Relaxed structures: ZrNb4CrC6

One point defect at a time was put into ZrNb4CrC6: C vacancy (site 1 of 4); Zr-on-Nb antisite (site 2 of 2). The perfect cell has 24 atoms. Its lattice was held, and the atoms relaxed.

ZrNb4CrC6 (P2/m), spin-polarized, not the ground state, relaxed in PBEsol:
{"group": "P2/m", "cell": {"a": 5.426, "b": 3.148, "c": 7.671, "beta": 90.08}, "sites": [["C", "1c", 0, 0, 0.5], ["C", "1h", 0.5, 0.5, 0.5], ["C", "2m", 0.3212, 0, 0.8314], ["C", "2n", 0.1541, 0.5, 0.1615], ["Cr", "1a", 0, 0, 0], ["Nb", "2m", 0.3312, 0, 0.3352], ["Nb", "2n", 0.1619, 0.5, 0.6687], ["Zr", "1e", 0.5, 0.5, 0]]}

A neutral C vacancy (site 1 of 4) in ZrNb4CrC6 (P2/m), 24-atom cell, spin-polarized, not the ground state, relaxed in PBEsol:
23
Lattice="-5.4261 -3.1483 0.0036 5.4261 -3.1483 -0.0036 -0.0051 3.1483 7.6706" pbc="T T T"
Zr -2.703 -4.721 0.01
Zr -2.703 -1.575 0.01
Cr -0.118 -3.148 0.192
C 0.82 -4.701 1.215
C 0.82 -1.595 1.215
C -1.796 -3.148 1.254
C 3.682 -3.148 1.303
Nb 1.756 0 2.514
Nb 1.794 -3.148 2.554
Nb -0.905 -1.571 2.566
Nb 4.521 -1.577 2.562
C 2.716 -1.567 3.847
C 0.004 0 3.843
C 0.024 -3.148 3.858
C -2.71 -1.582 3.85
Nb -1.718 -3.148 5.073
Nb 0.883 -1.629 5.074
Nb -4.543 -1.519 5.077
Nb -1.762 0 5.18
C -0.809 -1.55 6.442
C -3.658 0 6.368
C -0.809 1.55 6.442
Cr -0.005 -3.148 7.553

A neutral C vacancy (site 1 of 4) in ZrNb4CrC6 (P2/m), 24-atom cell, spin-polarized, not the ground state, relaxed in r2SCAN (doubtful):
23
Lattice="-5.4826 -3.1776 0.0021 5.4826 -3.1776 -0.0021 -0.003 3.1776 7.7718" pbc="T T T"
Zr -2.735 -4.758 0.018
Zr -2.735 -1.597 0.018
Cr -0.124 -3.178 0.097
C 0.86 -4.762 1.281
C -1.82 -3.178 1.278
C 3.709 -3.178 1.33
C 0.86 -1.593 1.281
Nb -0.896 -4.772 2.589
Nb 1.826 -3.178 2.626
Nb -0.896 -1.584 2.589
Nb 1.799 0 2.614
C 0.021 -3.178 3.905
C -2.737 -1.595 3.899
C 2.745 -1.583 3.897
C 0.006 0 3.895
Nb -1.751 -3.178 5.104
Nb 0.871 -1.658 5.136
Nb -4.612 -1.52 5.138
Nb -1.804 0 5.196
C -3.684 0 6.442
C -0.842 -1.567 6.489
C -0.842 1.567 6.489
Cr 0.022 -3.178 7.724

A neutral Zr-on-Nb antisite (site 2 of 2) in ZrNb4CrC6 (P2/m), 24-atom cell, spin-polarized, not the ground state, relaxed in PBEsol:
24
Lattice="-5.4261 -3.1483 0.0036 5.4261 -3.1483 -0.0036 -0.0051 3.1483 7.6706" pbc="T T T"
C 0.834 -4.722 1.238
C 0.869 -1.574 1.213
C -1.764 -3.18 1.276
C 3.662 -3.116 1.272
Nb -0.884 -4.722 2.539
Zr -0.888 -1.574 2.545
Nb 1.802 -3.143 2.562
Nb 1.802 -0.005 2.562
C 2.71 -1.574 3.836
C 0.01 -3.17 3.856
C -2.742 -1.574 3.857
C 0.01 0.022 3.856
Nb 0.876 -1.574 5.139
Nb -1.807 0.007 5.114
Nb 3.619 -0.007 5.11
Nb 0.874 1.574 5.15
C -0.836 -1.574 6.43
C -3.687 0.005 6.383
C 1.739 -0.005 6.379
C -0.844 1.574 6.437
Zr -2.715 -1.574 7.65
Zr 2.702 -1.574 7.665
Cr -5.421 -0.001 7.663
Cr 0.005 0.001 7.659

A neutral Zr-on-Nb antisite (site 2 of 2) in ZrNb4CrC6 (P2/m), 24-atom cell, spin-polarized, not the ground state, relaxed in r2SCAN (doubtful):
24
Lattice="-5.4826 -3.1776 0.0021 5.4826 -3.1776 -0.0021 -0.003 3.1776 7.7718" pbc="T T T"
Cr 0.006 -3.172 0
Cr 0.006 -0.005 0
C 0.86 -4.766 1.296
C -1.798 -3.211 1.304
C 3.685 -3.144 1.302
C 0.909 -1.589 1.274
Nb -0.894 -4.766 2.571
Nb 1.819 -3.169 2.622
Zr -0.896 -1.589 2.573
Nb 1.819 -0.008 2.622
C 0.011 -3.2 3.906
C -2.767 -1.589 3.906
C 2.74 -1.589 3.889
C 0.011 0.022 3.906
Nb -1.818 -3.187 5.152
Nb 0.887 -1.589 5.203
Nb -1.818 0.009 5.152
Nb 0.886 1.589 5.219
C 1.772 -0.005 6.449
C -0.859 -1.589 6.472
C -3.711 0.005 6.451
C -0.872 1.589 6.481
Zr -2.737 -1.589 7.748
Zr 2.725 -1.589 7.766
